Relaxed structures: MnGa4

One point defect at a time was put into MnGa4: Mn vacancy; Ga-on-Mn antisite; Ga interstitial. The perfect cell has 30 atoms. Its lattice was held, and the atoms relaxed.

A neutral Mn vacancy in MnGa4 (Im-3m), 30-atom cell, spin-polarized, relaxed in PBE (GPAW):
{"group": "P-3m1", "cell": {"a": 7.942, "c": 9.727}, "sites": [["Ga", "2c", 0, 0, 0.2385], ["Ga", "2d", "1/3", "2/3", 0.0811], ["Ga", "2d", "1/3", "2/3", 0.5828], ["Ga", "6i", 0.0009, 0.5004, 0.2442], ["Ga", "6i", 0.1604, 0.3207, 0.9206], ["Ga", "6i", 0.1652, 0.3303, 0.4123], ["Mn", "1b", 0, 0, 0.5], ["Mn", "2d", "1/3", "2/3", 0.3335], ["Mn", "2d", "1/3", "2/3", 0.8303]]}

A neutral Ga interstitial in MnGa4 (Im-3m), 30-atom cell, spin-polarized, relaxed in PBE (GPAW):
{"group": "C2/m", "cell": {"a": 13.756, "b": 7.942, "c": 9.727, "beta": 90.0}, "sites": [["Ga", "2b", 0, 0.5, 0], ["Ga", "4i", 0.0017, 0.5, 0.7313], ["Ga", "4i", 0.004, 0, 0.7483], ["Ga", "4i", 0.1645, 0, 0.4148], ["Ga", "4i", 0.167, 0, 0.9103], ["Ga", "4i", 0.1681, 0.5, 0.4141], ["Ga", "4i", 0.18, 0.5, 0.909], ["Ga", "8j", 0.0854, 0.2493, 0.5793], ["Ga", "8j", 0.0916, 0.2311, 0.0909], ["Ga", "8j", 0.2495, 0.2466, 0.7451], ["Mn", "2a", 0, 0, 0], ["Mn", "2c", 0, 0, 0.5], ["Mn", "4i", 0.1631, 0.5, 0.1637], ["Mn", "4i", 0.17, 0.5, 0.6598]]}
